Crystal record: MnBiInTe4 (R3m)

The starting structure is that of MnBi2Te4 (R-3m), with half of the Bi replaced by In in one ordered arrangement.

We optimised the atoms and lattice with plane-wave PBE+D3(BJ) in VASP, keeping the symmetry.

Computing times, on virtual CPUs of a shared server
Method | k-points | One run
PBE+D3(BJ) (VASP) | 10×10×10 | 2.6 min on 16 CPUs
One run is the wall time to compute the 7-atom cell from scratch, at fixed geometry with those k-points, plus any analysis of its bands, orbitals and charges, which differs between methods.

The density of states is a broadened average over interpolated bands, and can be 20% or more from the value at the Fermi level itself. The formation energy's elemental references include antiferromagnetic fcc Mn. The spins were started parallel, and another order may lie lower.

The crystal is trigonal (R3m). Its primitive cell in POSCAR format:
MnBiInTe4
1.0
-4.1954 0 0
2.0977 -3.6333 0
2.0977 1.2111 13.3894
Mn In Te Bi
1 1 4 1
Direct
0.0033 0.0016 0.0049
0.8494 0.4247 0.274
0.7278 0.8639 0.5916
0.2606 0.1303 0.3909
0.412 0.706 0.1181
0.5955 0.2978 0.8933
0.1514 0.5757 0.7271

Method | Formation energy (eV/atom) | Spin moment per atom (μB) | Volume per atom (Å³) | Density of states at E_F (states/eV per atom)
PBE+D3(BJ) | −0.208 | 0.66 | 29.16 | 0.41

It has no band gap in PBE+D3(BJ), and the states at the Fermi level are mainly Te p and Mn d.